Monoclinic Ba2SrCdTe4 from first principles

Ba2SrCdTe4 was built from BaSrTe2 (R-3m) by replacing 50% of the Sr by Ca in an ordered pattern, then replacing Ca by Cd.

Method
We optimised the atoms and lattice with plane-wave r2SCAN in VASP, keeping the symmetry. For comparison we relaxed it with the hybrid HSE06 (VASP) and PBEsol (VASP).

Computing times, on virtual CPUs of a shared Intel Xeon server
Method | k-points | One run
r2SCAN (VASP) | 3×6×3 | 3.9 min on 2 CPUs
PBEsol (VASP) | 3×6×3 | 3.6 min on 1 CPU
HSE06 (VASP) | 2×3×2 | 2.9 min on 8 CPUs
One run is the wall time to compute the 8-atom cell from scratch, at fixed geometry with those k-points, plus any analysis of its bands, orbitals and charges, which differs between methods. Semilocal runs correct the energies, forces and stresses of HSE06 (VASP) for a coarse k-mesh, and a single run's time leaves them out.

Spin-orbit coupling is left out of the properties listed below, though the crystal holds Te. The HSE06 k-mesh is coarse, which can put its gap about 0.05 eV off.

Structure
The crystal is monoclinic (P2/m). Its primitive cell in fractional coordinates:
a, b, c = 8.32, 4.744, 8.282 Å; α, β, γ = 90°, 110.12°, 90°
Cd 0 0.5 0.5
Sr 0.5 0 0.5
Te 0.225 0 0.716
Te 0.7484 0.5 0.7335
Te 0.775 0 0.284
Te 0.2516 0.5 0.2665
Ba 0 0 0
Ba 0.5 0.5 0

Properties
Property | Method and value
Band gap (eV) | r2SCAN gives 1.25, HSE06 gives 1.57, PBEsol gives 0.79
Formation energy (eV/atom) | r2SCAN gives −1.596, HSE06 gives −1.538, PBEsol gives −1.319
Volume per atom (Å³) | r2SCAN gives 38.36, HSE06 gives 38.05, PBEsol gives 36.63
Bulk modulus (GPa) | r2SCAN gives 35, PBEsol gives 36
Harmonic-mean electron mass (m_e) | r2SCAN gives 0.183, HSE06 gives 0.173, PBEsol gives 0.136
Harmonic-mean hole mass (m_e) | r2SCAN gives 0.38, HSE06 gives 0.36, PBEsol gives 0.30

In r2SCAN the gap is direct; the valence edge is mainly Te p; the conduction edge is mainly Cd s and Te s.

Stability
At 0 K, PBEsol finds no imaginary vibration at the zone centre, though the machine-learned potential PET-OMat-S finds it unstable, with imaginary vibration at the zone centre (down to 31i cm⁻¹).